Computed properties of Mg2RhAl3 (P63/mmc)

Mg2RhAl3 was built from Mg2NiAl3 (P63/mmc) by replacing Ni by Rh.

We optimised the atoms and lattice with plane-wave r2SCAN in our DFT code, keeping the symmetry. We then ran the hybrid HSE06 (our DFT code) on the result. For comparison we relaxed it with PBEsol (our DFT code).

Computing times, on virtual CPUs of a shared AMD EPYC server
Method | k-points | One run
r2SCAN (our DFT code) | 7×7×4 | 36 s on 1 CPU
PBEsol (our DFT code) | 7×7×4 | 20 s on 1 CPU
r2SCAN+rVV10 (VASP) | 7×7×4 | not given
TASK (VASP) | 7×7×4 | not given
HSE06 (our DFT code) | 7×7×4 | 66 s on 6 CPUs
HISS+SOC (our DFT code) | 7×7×4 | 4.5 min on 16 CPUs
One run is the wall time to compute the 12-atom cell from scratch, at fixed geometry with those k-points, plus any analysis of its bands, orbitals and charges, which differs between methods.

The resistivity is only the part that phonons cause in a perfect, ordered crystal, by the Boltzmann equation with harmonic phonons and no thermal expansion. In tests, half of 74 compounds measured 1.1 to 2 times r2SCAN's value, or 1.2 to 2.1 times PBEsol's, in part from their defects. A quarter measured more, carbides often several times as much, and a few about a third less than was computed. The mean over directions is the inverse of the mean conductivity, and is near a polycrystal's value. HSE06 tends to make a metal's bands too wide and its moments too large, so a GGA is often nearer to measurement. The density of states is a broadened average over interpolated bands, and can be 20% or more from the value at the Fermi level itself.

The crystal is hexagonal, P63/mmc (No. 194), with a = 5.248 Å, c = 8.393 Å. Its sites are Mg 4f (1/3, 2/3, 0.057); Al 6h (0.3303, 0.1652, 1/4); Rh 2a (0, 0, 0).

Property | r2SCAN | HSE06 | PBEsol
Formation energy (eV/atom) | −0.469 | n/a | −0.422
Volume per atom (Å³) | 16.68 | n/a | 16.64
Resistivity from phonons at 300 K (mean over directions), in μΩ cm | 19.2 | n/a | 19.8
Bulk modulus (GPa) | n/a | n/a | 96
Density of states within 0.4 eV of E_F (states/eV per atom) | 0.36 | 0.31 | 0.38
Highest phonon at Γ (cm⁻¹) | n/a | n/a | 479

It has no band gap in r2SCAN. It has none in HSE06 or HISS+SOC either.

At 0 K, r2SCAN finds no imaginary vibration in a supercell of 96 atoms.